Relaxed structures: SrO

One point defect at a time was put into SrO: O vacancy; Sr vacancy; Sr interstitial. The perfect cell has 32 atoms. Its lattice was held, and the atoms relaxed.

A neutral O vacancy in SrO (Fm-3m), 32-atom cell, relaxed in r2SCAN (VASP):
{"group": "Im-3m", "cell": {"a": 10.339}, "sites": [["O", "6b", 0, 0, 0.5], ["O", "24h", 0, 0.2511, 0.2511], ["Sr", "8c", 0.25, 0.25, 0.25], ["Sr", "12d", 0, 0.25, 0.5], ["Sr", "12e", 0, 0, 0.2561]]}

A neutral Sr vacancy in SrO (Fm-3m), 32-atom cell, spin-polarized, relaxed in r2SCAN (VASP):
{"group": "Im-3m", "cell": {"a": 10.339}, "sites": [["O", "8c", 0.25, 0.25, 0.25], ["O", "12d", 0, 0.25, 0.5], ["O", "12e", 0, 0, 0.2688], ["Sr", "6b", 0, 0, 0.5], ["Sr", "24h", 0, 0.2484, 0.2484]]}

A neutral Sr interstitial in SrO (Fm-3m), 32-atom cell, spin-polarized, relaxed in r2SCAN (VASP):
{"group": "I-43m", "cell": {"a": 10.339}, "sites": [["O", "8c", 0.1293, 0.1293, 0.8707], ["O", "24g", 0.1184, 0.3711, 0.6289], ["Sr", "2a", 0, 0, 0], ["Sr", "8c", 0.1529, 0.1529, 0.1529], ["Sr", "24g", 0.1196, 0.1196, 0.626]]}

A neutral Sr interstitial in SrO (Fm-3m), 32-atom cell, spin-polarized, relaxed in PBEsol (Quantum ESPRESSO):
{"group": "I-43m", "cell": {"a": 10.246}, "sites": [["O", "8c", 0.1292, 0.1292, 0.8708], ["O", "24g", 0.1185, 0.371, 0.629], ["Sr", "2a", 0, 0, 0], ["Sr", "8c", 0.1529, 0.1529, 0.1529], ["Sr", "24g", 0.1196, 0.1196, 0.6261]]}
